Relaxed structures: TaSiC2

The amount of As in TaSiC2 was varied, by putting it in place of one C atom (next to 1 Si and 3 Ta) in cells of 32 and 8 atoms. In each cell the atoms and the lattice relaxed.

As substituting for C (next to 1 Si and 3 Ta) in TaSiC2 (P3m1), 6.25% As, relaxed in PBEsol (VASP):
{"group": "P3m1", "cell": {"a": 6.452, "c": 11.176}, "sites": [["As", "1a", 0, 0, 0.7166], ["C", "1b", "1/3", "2/3", 0.4975], ["C", "1b", "1/3", "2/3", 0.9885], ["C", "1c", "2/3", "1/3", 0.2645], ["C", "3d", 0.167, 0.334, 0.2711], ["C", "3d", 0.3231, 0.1616, 0.0116], ["C", "3d", 0.3407, 0.1704, 0.4901], ["C", "3d", 0.5003, 0.0006, 0.7229], ["Si", "1a", 0, 0, 0.5157], ["Si", "1b", "1/3", "2/3", 0.3232], ["Si", "3d", 0.3383, 0.1691, 0.3181], ["Si", "3d", 0.5001, 0.0001, 0.5515], ["Ta", "1b", "1/3", "2/3", 0.799], ["Ta", "1c", "2/3", "1/3", 0.0714], ["Ta", "3d", 0.1718, 0.3436, 0.0789], ["Ta", "3d", 0.3743, 0.1871, 0.8276]]}

As substituting for C (next to 1 Si and 3 Ta) in TaSiC2 (P3m1), 25% As, relaxed in PBEsol (VASP):
8
Lattice="0 2.7811 -1.6057 0 -2.7811 -1.6057 -12.1744 0 0" pbc="T T T"
Ta -10.414 -0.927 -1.606
C -5.737 -0.927 -1.606
Si -3.794 -0.927 -1.606
C -0.329 -0.927 -1.606
As -8.662 0.927 -1.606
Si -6.287 0.927 -1.606
C -3.248 0 0
Ta -1.071 0 0
